Relaxed structures: SnSiGe2

In SnSiGe2, a fraction x of the Sn atoms was replaced by Pb. Every composition used one cell of 8 atoms with 2 of these sites, and the atoms and the lattice relaxed.

SnSiGe2 (Cm), relaxed in PBE (our DFT code):
{"group": "Cm", "cell": {"a": 13.791, "b": 4.161, "c": 7.248, "beta": 99.8}, "sites": [["Ge", "2a", 0.1764, 0, 0.0391], ["Ge", "2a", 0.1988, 0.5, 0.5857], ["Ge", "2a", 0.4316, 0, 0.8302], ["Ge", "2a", 0.4436, 0.5, 0.2933], ["Si", "2a", 0.2519, 0, 0.7586], ["Si", "2a", 0.4971, 0.5, 0.9925], ["Sn", "2a", 0.0026, 0.5, 0.507], ["Sn", "2a", 0.248, 0.5, 0.2436]]}

SnSiGe2 (Cm), relaxed in RPBE (SIESTA):
{"group": "Cm", "cell": {"a": 14.014, "b": 4.229, "c": 7.371, "beta": 99.79}, "sites": [["Ge", "2a", 0.1766, 0, 0.0395], ["Ge", "2a", 0.1986, 0.5, 0.5858], ["Ge", "2a", 0.4318, 0, 0.8299], ["Ge", "2a", 0.4435, 0.5, 0.2931], ["Si", "2a", 0.2519, 0, 0.7587], ["Si", "2a", 0.4972, 0.5, 0.9926], ["Sn", "2a", 0.0025, 0.5, 0.5065], ["Sn", "2a", 0.248, 0.5, 0.2439]]}

SnPbSi2Ge4 (Cm), relaxed in r2SCAN (our DFT code):
{"group": "Cm", "cell": {"a": 13.728, "b": 4.138, "c": 7.229, "beta": 99.69}, "sites": [["Ge", "2a", 0.1757, 0, 0.0392], ["Ge", "2a", 0.2027, 0.5, 0.5861], ["Ge", "2a", 0.431, 0, 0.8359], ["Ge", "2a", 0.4412, 0.5, 0.2865], ["Pb", "2a", 0.0026, 0.5, 0.5079], ["Si", "2a", 0.2526, 0, 0.7604], ["Si", "2a", 0.4971, 0.5, 0.9922], ["Sn", "2a", 0.2472, 0.5, 0.2418]]}

SnPbSi2Ge4 (Cm), relaxed in RPBE (SIESTA):
{"group": "Cm", "cell": {"a": 14.139, "b": 4.254, "c": 7.471, "beta": 99.58}, "sites": [["Ge", "2a", 0.1757, 0, 0.039], ["Ge", "2a", 0.2031, 0.5, 0.5869], ["Ge", "2a", 0.4307, 0, 0.8364], ["Ge", "2a", 0.441, 0.5, 0.2841], ["Pb", "2a", 0.0027, 0.5, 0.5084], ["Si", "2a", 0.2526, 0, 0.7613], ["Si", "2a", 0.497, 0.5, 0.9918], ["Sn", "2a", 0.2473, 0.5, 0.2421]]}

PbSiGe2 (Cm), relaxed in PBE (our DFT code):
{"group": "Cm", "cell": {"a": 14.021, "b": 4.199, "c": 7.443, "beta": 99.33}, "sites": [["Ge", "2a", 0.1727, 0, 0.0308], ["Ge", "2a", 0.2023, 0.5, 0.5943], ["Ge", "2a", 0.4295, 0, 0.8352], ["Ge", "2a", 0.4456, 0.5, 0.2838], ["Pb", "2a", 0.0033, 0.5, 0.5098], ["Pb", "2a", 0.2477, 0.5, 0.2448], ["Si", "2a", 0.2526, 0, 0.7629], ["Si", "2a", 0.4963, 0.5, 0.9883]]}

PbSiGe2 (Cm), relaxed in RPBE (SIESTA):
{"group": "Cm", "cell": {"a": 14.278, "b": 4.269, "c": 7.587, "beta": 99.27}, "sites": [["Ge", "2a", 0.1727, 0, 0.0311], ["Ge", "2a", 0.2021, 0.5, 0.5953], ["Ge", "2a", 0.4296, 0, 0.8344], ["Ge", "2a", 0.4456, 0.5, 0.2827], ["Pb", "2a", 0.0034, 0.5, 0.5091], ["Pb", "2a", 0.2478, 0.5, 0.2458], ["Si", "2a", 0.2526, 0, 0.7636], ["Si", "2a", 0.4963, 0.5, 0.988]]}
